Monoclinic MgZn7S4O4 from first principles

This crystal was derived from MgZn7O8 (P3m1) by replacing 50% of the O by S in an ordered pattern.

Method
r2SCAN: meta-GGA DFT (our DFT code), gave the structure
HSE06: hybrid DFT (VASP), at the r2SCAN geometry
PBEsol: plane-wave DFT (our DFT code), relaxed for itself

Computing times, on virtual CPUs of a shared AMD EPYC server
Method | k-points | One run
r2SCAN (our DFT code) | 5×5×5 | 2.9 min on 1 CPU
PBEsol (our DFT code) | 5×5×5 | 1.7 min on 1 CPU
r2SCAN+D4 (our DFT code) | 5×5×5 | 1.8 min on 1 CPU
mTASK (VASP) | 5×5×5 | not given
DD-RSH-CAM (our DFT code) | 3×3×3 | 1.8 min on 2 CPUs
HSE06 (VASP) | 3×3×3 | not given
One run is the wall time to compute the 16-atom cell from scratch, at fixed geometry with those k-points, plus any analysis of its bands, orbitals and charges, which differs between methods. One run of DD-RSH-CAM (our DFT code) leaves out the run for its permittivity.

The formation energy's elemental references include the S8 molecule.

Structure
Monoclinic, Cm (No. 8), with a = 12.080 Å, b = 7.082 Å, c = 5.762 Å, β = 90.5°
O 2a (0.0013, 0, 0.385), 2a (0.6636, 0, 0.877), 2a (0.5006, 0, 0.377), 2a (0.1664, 0, 0.880)
S 4b (0.2409, 0.250, 0.372), 4b (0.4228, 0.250, 0.873)
Mg 2a (0.0267, 0, 0.050)
Zn 2a (0.6479, 0, 0.535), 4b (0.2377, 0.252, 0.966), 2a (0.5162, 0, 0.034), 4b (0.4293, 0.249, 0.470), 2a (0.1494, 0, 0.541)

Mg has 2 O at 1.96 and 2 S at 2.40 Å; Zn has 2 O at 1.96 to 2.04 and 2 S at 2.29 to 2.34 Å.

Properties
Property | r2SCAN | HSE06 | PBEsol
Band gap (eV) | 1.62 | 2.39 | 1.03
Formation energy (eV/atom) | −1.356 | n/a | −1.192
Volume per atom (Å³) | 15.40 | n/a | 15.25
Mean static permittivity | 9.4 | n/a | n/a
Bulk modulus (GPa) | n/a | n/a | 99
Harmonic-mean electron mass (m_e) | 0.210 | n/a | 0.171

In r2SCAN the gap is direct. The hybrid DD-RSH-CAM in our DFT code disagrees on the band gap, giving 3.15 eV.

Stability
At 0 K, r2SCAN finds no imaginary vibration at the zone centre. Its r2SCAN energy of mixing from MgZn7O8 and MgZn7S8 in the P3m1 structure is +75 meV/atom.